Relaxed structures: MgSiO3

In MgSiO3, one Si atom in 6 was replaced by Mn, Ni or Pt. All runs used one cell of 30 atoms, in which the atoms and the lattice relaxed.

Mn substituting for Si in MgSiO3 (Cmcm), 1 in 6, spin-polarized, relaxed in HSE06 (VASP):
{"group": "C2/m", "cell": {"a": 9.104, "b": 8.106, "c": 6.69, "beta": 90.17}, "sites": [["Mg", "4i", 0.2378, 0.5, 0.7468], ["Mg", "8j", 0.2408, 0.1676, 0.7479], ["Mn", "2a", 0, 0, 0], ["O", "4i", 0.0782, 0, 0.7414], ["O", "4i", 0.1256, 0.5, 0.0547], ["O", "4i", 0.1256, 0.5, 0.4448], ["O", "8j", 0.0728, 0.3335, 0.7488], ["O", "8j", 0.1252, 0.167, 0.4424], ["O", "8j", 0.1289, 0.1759, 0.0571], ["Si", "2c", 0, 0, 0.5], ["Si", "4g", 0, 0.3354, 0], ["Si", "4h", 0, 0.3334, 0.5]]}

Mn substituting for Si in MgSiO3 (Cmcm), 1 in 6, spin-polarized, relaxed in PBEsol (GPAW):
{"group": "C2/m", "cell": {"a": 9.144, "b": 8.166, "c": 6.732, "beta": 90.2}, "sites": [["Mg", "4i", 0.2393, 0.5, 0.7499], ["Mg", "8j", 0.241, 0.1673, 0.7473], ["Mn", "2a", 0, 0, 0], ["O", "4i", 0.0783, 0, 0.7414], ["O", "4i", 0.1267, 0.5, 0.4449], ["O", "4i", 0.1269, 0.5, 0.055], ["O", "8j", 0.0735, 0.3335, 0.7492], ["O", "8j", 0.1264, 0.1672, 0.4424], ["O", "8j", 0.1299, 0.1754, 0.0572], ["Si", "2c", 0, 0, 0.5], ["Si", "4g", 0, 0.3351, 0], ["Si", "4h", 0, 0.3335, 0.5]]}

Mn substituting for Si in MgSiO3 (Cmcm), 1 in 6, spin-polarized, relaxed in r2SCAN (VASP):
{"group": "C2/m", "cell": {"a": 9.102, "b": 8.121, "c": 6.7, "beta": 90.2}, "sites": [["Mg", "4i", 0.2387, 0.5, 0.7483], ["Mg", "8j", 0.2411, 0.1675, 0.7475], ["Mn", "2a", 0, 0, 0], ["O", "4i", 0.0787, 0, 0.7408], ["O", "4i", 0.1261, 0.5, 0.4446], ["O", "4i", 0.1261, 0.5, 0.0551], ["O", "8j", 0.0733, 0.3335, 0.7489], ["O", "8j", 0.1257, 0.1671, 0.4421], ["O", "8j", 0.1296, 0.1761, 0.0575], ["Si", "2c", 0, 0, 0.5], ["Si", "4g", 0, 0.3353, 0], ["Si", "4h", 0, 0.3335, 0.5]]}

Ni substituting for Si in MgSiO3 (Cmcm), 1 in 6, relaxed in HSE06 (VASP):
{"group": "C2/m", "cell": {"a": 9.085, "b": 8.088, "c": 6.666, "beta": 90.5}, "sites": [["Mg", "4i", 0.2402, 0.5, 0.2456], ["Mg", "8j", 0.2396, 0.1671, 0.2524], ["Ni", "2a", 0, 0, 0], ["O", "4i", 0.0779, 0, 0.2571], ["O", "4i", 0.126, 0.5, 0.5577], ["O", "4i", 0.1261, 0.5, 0.9473], ["O", "8j", 0.0725, 0.334, 0.2524], ["O", "8j", 0.1255, 0.1664, 0.559], ["O", "8j", 0.1287, 0.1743, 0.948], ["Si", "2c", 0, 0, 0.5], ["Si", "4g", 0, 0.3346, 0], ["Si", "4h", 0, 0.3341, 0.5]]}

Ni substituting for Si in MgSiO3 (Cmcm), 1 in 6, relaxed in PBEsol (GPAW):
{"group": "C2/m", "cell": {"a": 9.125, "b": 8.156, "c": 6.712, "beta": 90.46}, "sites": [["Mg", "4i", 0.2412, 0.5, 0.2445], ["Mg", "8j", 0.2397, 0.167, 0.2525], ["Ni", "2a", 0, 0, 0], ["O", "4i", 0.0786, 0, 0.2577], ["O", "4i", 0.1273, 0.5, 0.5577], ["O", "4i", 0.1274, 0.5, 0.9473], ["O", "8j", 0.073, 0.3342, 0.2525], ["O", "8j", 0.1267, 0.1664, 0.559], ["O", "8j", 0.1302, 0.1749, 0.9484], ["Si", "2c", 0, 0, 0.5], ["Si", "4g", 0, 0.3347, 0], ["Si", "4h", 0, 0.3344, 0.5]]}

Ni substituting for Si in MgSiO3 (Cmcm), 1 in 6, relaxed in r2SCAN (VASP):
{"group": "C2/m", "cell": {"a": 9.083, "b": 8.11, "c": 6.679, "beta": 90.46}, "sites": [["Mg", "4i", 0.2408, 0.5, 0.245], ["Mg", "8j", 0.2399, 0.1671, 0.2524], ["Ni", "2a", 0, 0, 0], ["O", "4i", 0.0789, 0, 0.2585], ["O", "4i", 0.1265, 0.5, 0.5579], ["O", "4i", 0.1266, 0.5, 0.9471], ["O", "8j", 0.0729, 0.3341, 0.2525], ["O", "8j", 0.126, 0.1664, 0.5593], ["O", "8j", 0.1299, 0.1755, 0.9476], ["Si", "2c", 0, 0, 0.5], ["Si", "4g", 0, 0.3347, 0], ["Si", "4h", 0, 0.3343, 0.5]]}

Pt substituting for Si in MgSiO3 (Cmcm), 1 in 6, relaxed in HSE06 (VASP):
{"group": "C2/m", "cell": {"a": 9.159, "b": 8.223, "c": 6.739, "beta": 90.04}, "sites": [["Mg", "4i", 0.2338, 0.5, 0.7318], ["Mg", "8j", 0.2421, 0.17, 0.7494], ["O", "4i", 0.0874, 0, 0.7332], ["O", "4i", 0.1249, 0.5, 0.0513], ["O", "4i", 0.1252, 0.5, 0.4433], ["O", "8j", 0.0726, 0.3343, 0.7443], ["O", "8j", 0.1237, 0.166, 0.4377], ["O", "8j", 0.1304, 0.1882, 0.0522], ["Pt", "2a", 0, 0, 0], ["Si", "2c", 0, 0, 0.5], ["Si", "4g", 0, 0.3401, 0], ["Si", "4h", 0, 0.3333, 0.5]]}

Pt substituting for Si in MgSiO3 (Cmcm), 1 in 6, relaxed in PBEsol (GPAW):
{"group": "C2/m", "cell": {"a": 9.193, "b": 8.281, "c": 6.771, "beta": 90.21}, "sites": [["Mg", "4i", 0.2357, 0.5, 0.7406], ["Mg", "8j", 0.2423, 0.1697, 0.746], ["O", "4i", 0.0874, 0, 0.7343], ["O", "4i", 0.1266, 0.5, 0.0518], ["O", "4i", 0.1266, 0.5, 0.4441], ["O", "8j", 0.0729, 0.3343, 0.7453], ["O", "8j", 0.125, 0.1663, 0.4386], ["O", "8j", 0.1319, 0.1867, 0.0521], ["Pt", "2a", 0, 0, 0], ["Si", "2c", 0, 0, 0.5], ["Si", "4g", 0, 0.3396, 0], ["Si", "4h", 0, 0.3339, 0.5]]}

Pt substituting for Si in MgSiO3 (Cmcm), 1 in 6, relaxed in r2SCAN (VASP):
{"group": "C2/m", "cell": {"a": 9.158, "b": 8.248, "c": 6.75, "beta": 90.13}, "sites": [["Mg", "4i", 0.2348, 0.5, 0.7338], ["Mg", "8j", 0.2424, 0.17, 0.7482], ["O", "4i", 0.0884, 0, 0.7322], ["O", "4i", 0.1255, 0.5, 0.0516], ["O", "4i", 0.1258, 0.5, 0.4434], ["O", "8j", 0.0731, 0.3344, 0.7443], ["O", "8j", 0.1242, 0.1661, 0.4374], ["O", "8j", 0.1314, 0.1891, 0.0525], ["Pt", "2a", 0, 0, 0], ["Si", "2c", 0, 0, 0.5], ["Si", "4g", 0, 0.3402, 0], ["Si", "4h", 0, 0.3336, 0.5]]}
